Relaxed structures: InAl7N8

In InAl7N8, every In atom was replaced by Ga or La. Each began in the structure of InAl7N8, and the atoms and the lattice relaxed within its symmetry.

LaAl7N8 (P4/mmm), held on the lattice of InAl7N8, relaxed in PBEsol (VASP):
{"group": "P4/mmm", "cell": {"a": 2.941, "c": 16.566}, "sites": [["Al", "1a", 0, 0, 0], ["Al", "2g", 0, 0, 0.232], ["Al", "2h", 0.5, 0.5, 0.1161], ["Al", "2h", 0.5, 0.5, 0.3483], ["La", "1b", 0, 0, 0.5], ["N", "1c", 0.5, 0.5, 0], ["N", "1d", 0.5, 0.5, 0.5], ["N", "2g", 0, 0, 0.116], ["N", "2g", 0, 0, 0.3484], ["N", "2h", 0.5, 0.5, 0.2322]]}
